Crystal record: MnCo2Ni (Pmm2)

The starting structure is that of NiFe (P4/mmm), with Fe replaced by equal parts of Mn and Co and half of the Ni replaced by Co in one ordered arrangement.

The geometry is from PBE (VASP, 500 eV cutoff) under symmetry constraints. Values from the machine-learned potential PET-OMat-S follow a separate relaxation.

Computing times, on virtual CPUs of a shared Intel Xeon (Granite Rapids) server
Method | k-points | One run
PBE (VASP) | 14×10×7 | 3.3 min on 2 CPUs
PET-OMat-S | n/a | under 1 s on 1 CPU
One run is the wall time to compute the 4-atom cell from scratch, at fixed geometry with those k-points, plus any analysis of its bands, orbitals and charges, which differs between methods.

The density of states is a broadened average over interpolated bands, and can be 20% or more from the value at the Fermi level itself. The formation energy's elemental references include antiferromagnetic fcc Mn. The Fermi velocity is from interpolated bands, which at times puts it 10 to 20% too low. Bulk MnCo2Ni was computed with parallel spins. At its relaxed geometry under PBE, one antiparallel start ends within 15 meV per magnetic atom, so the true order is left open.

Property | PBE | PET-OMat-S
Formation energy (eV/atom) | 0.050 | 0.024
Spin moment per atom (μB) | 1.44 | n/a
Volume per atom (Å³) | 11.13 | 11.05
Bulk modulus (GPa) | n/a | 127
Density of states at E_F (states/eV per atom) | 1.49 | n/a
Mean Fermi velocity (10⁵ m/s) | 1.9 | n/a

It has no band gap in PBE, and the states at the Fermi level are mainly Co d and Mn d.

At 0 K, PET-OMat-S finds no imaginary vibration in a supercell of 64 atoms. In PBE it is unstable against its elements.

data_MnCo2Ni
_symmetry_space_group_name_H-M 'Pmm2'
_symmetry_Int_Tables_number 25
_cell_length_a 2.522
_cell_length_b 3.501
_cell_length_c 5.04
_cell_angle_alpha 90
_cell_angle_beta 90
_cell_angle_gamma 90
loop_
_atom_site_label
_atom_site_fract_x
_atom_site_fract_y
_atom_site_fract_z
Mn1 0 0 0.4995
Co1 0 0 0.9915
Co2 0.5 0.5 0.7601
Ni1 0.5 0.5 0.2489